Relaxed structures: TiTaSi4

The outermost plane of Si on both faces of a (110) film of TiTaSi4 was replaced by Al or Ge. The film has 24 atoms in its cell. They relaxed, at the in-plane lattice that an earlier step gave it.

A (110) film of TiTaSi4, about 8 Å thick (on the ordered crystal's own axes), relaxed in PBEsol:
24
Lattice="8.5773 0 0 0 4.7594 0 0 0 20.5268" pbc="T T F"
Si 6.558 0.161 6.652
Si 4.171 2.559 6.674
Ta 2.142 1.158 7.189
Ti 0.031 3.549 7.154
Si 4.345 0.018 7.804
Si 6.371 2.435 7.801
Si 8.514 1.206 8.381
Si 2.182 3.545 8.399
Ta 6.412 0.031 9.329
Ti 4.312 2.405 9.326
Si 2.149 1.108 9.806
Si 8.564 3.449 9.789
Si 4.276 0.092 10.738
Si 6.438 2.432 10.721
Ti 0.024 1.136 11.201
Ta 2.123 3.51 11.198
Si 4.226 2.334 12.146
Si 6.471 4.755 12.127
Si 2.083 1.105 12.725
Si 0.056 3.522 12.723
Ta 6.43 2.382 13.338
Ti 4.32 4.751 13.372
Si 8.46 0.981 13.853
Si 2.27 3.379 13.875

A (110) film of TiTaSi4, about 8 Å thick (on the ordered crystal's own axes), with Al for the outermost Si, relaxed in PBEsol:
24
Lattice="8.5773 0 0 0 4.7594 0 0 0 20.2235" pbc="T T F"
Al 6.644 0.337 6.332
Al 4.104 2.677 6.331
Ta 2.072 1.132 7.026
Ti 0.104 3.528 7.006
Si 4.314 0.129 7.691
Si 6.395 2.554 7.67
Si 8.49 1.211 8.247
Si 2.217 3.526 8.258
Ta 6.411 0.047 9.169
Ti 4.304 2.413 9.165
Si 2.139 1.095 9.663
Si 8.56 3.448 9.655
Si 4.272 0.092 10.569
Si 6.428 2.446 10.561
Ti 0.015 1.127 11.059
Ta 2.122 3.493 11.054
Si 6.505 0.014 11.966
Si 4.201 2.33 11.976
Si 0.025 3.411 12.532
Si 2.106 0.987 12.553
Ti 4.392 0.013 13.218
Ta 6.361 2.409 13.198
Al 8.393 0.864 13.893
Al 2.355 3.204 13.892

A (110) film of TiTaSi4, about 8 Å thick (on the ordered crystal's own axes), with Ge for the outermost Si, relaxed in PBEsol:
24
Lattice="8.5773 0 0 0 4.7594 0 0 0 20.2235" pbc="T T F"
Ge 6.461 0.083 6.32
Ge 4.266 2.499 6.337
Ti 0.043 3.565 7.017
Ta 2.137 1.173 7.052
Si 6.406 2.418 7.697
Si 4.309 4.758 7.701
Si 8.518 1.212 8.233
Si 2.182 3.555 8.26
Ta 6.42 0.028 9.146
Ti 4.299 2.396 9.14
Si 2.142 1.116 9.674
Si 8.57 3.458 9.654
Si 6.43 2.425 10.55
Si 4.281 0.082 10.569
Ti 0.01 1.144 11.084
Ta 2.132 3.512 11.078
Si 4.229 2.328 11.99
Si 6.47 4.745 11.963
Si 2.118 1.122 12.527
Si 0.021 3.542 12.523
Ta 6.425 2.367 13.171
Ti 4.332 4.735 13.207
Ge 8.554 1.041 13.887
Ge 2.173 3.458 13.904
